Crystal record: Ti3Nb3Ir2 (R32)

The starting structure is a calculated one from the Open Quantum Materials Database.

How was it computed?
We optimised the atoms and lattice with plane-wave r2SCAN in our DFT code, keeping the symmetry. For comparison we relaxed it with PBEsol (our DFT code).

Computing times, on virtual CPUs of a shared AMD EPYC server
Method | k-points | One run
r2SCAN (our DFT code) | 8×8×8 | 88 s on 1 CPU
PBEsol (our DFT code) | 8×8×8 | 48 s on 1 CPU
OFR2 (VASP) | 8×8×8 | not given
r2SCAN+rVV10 (VASP) | 8×8×8 | not given
HSE06 (our DFT code) | 7×7×7 | 55 s on 8 CPUs
HSEsol+SOC (our DFT code) | 7×7×7 | 4.3 min on 16 CPUs
PBEsol+DMFT (w2dynamics) | 8×8×8 | not given
One run is the wall time to compute the 8-atom cell from scratch, at fixed geometry with those k-points, plus any analysis of its bands, orbitals and charges, which differs between methods. DMFT's k-points and times are for primitive cells, which can have fewer atoms, and one run covers its bands and all the iterations of its loop.

The resistivity is only the part that phonons cause in a perfect, ordered crystal, by the Boltzmann equation with harmonic phonons and no thermal expansion. In tests, half of 74 compounds measured 1.1 to 2 times r2SCAN's value, or 1.2 to 2.1 times PBEsol's, in part from their defects. A quarter measured more, carbides often several times as much, and a few about a third less than was computed. Spin-orbit coupling is left out, and can matter with Ir: in tests with Ta, W, Re, Ir and Pt, leaving it out put the resistivity 4 to 36% low. The mean over directions is the inverse of the mean conductivity, and is near a polycrystal's value.

Where are the atoms?
{"space_group": "R32 (No. 155, hexagonal axes)", "abc_angstrom": [7.161, 7.161, 8.782], "angles": [90, 90, 120], "sites": [["Ti", "9d", 0, 0.2464, 0], ["Nb", "9e", 0, 0.7459, 0.5], ["Ir", "6c", 0, 0, 0.2519]]}

What does the calculation predict?
Method | Formation energy (eV/atom) | Volume per atom (Å³) | Resistivity from phonons at 300 K (mean over directions), in μΩ cm | Bulk modulus (GPa)
r2SCAN | −0.588 | 16.25 | 33.5 | n/a
PBEsol | −0.545 | 15.89 | 29.3 | 213

It has no band gap in r2SCAN, and the states at the Fermi level are mainly Ti d and Nb d. It has none in HSE06 or HSEsol+SOC either. Dynamical mean-field theory (PBEsol+DMFT in w2dynamics; U = 3 eV and J = 0.48 eV on Nb d; U = 3.7 eV and J = 0.57 eV on Ti d) describes the paramagnet at 600 K. Such results depend on U and J. The paramagnet is a Fermi liquid. It has a mass enhancement of 1.1 and no large unscreened d moment.

What is known of its stability?
At 0 K, r2SCAN finds no imaginary vibration in a supercell of 64 atoms.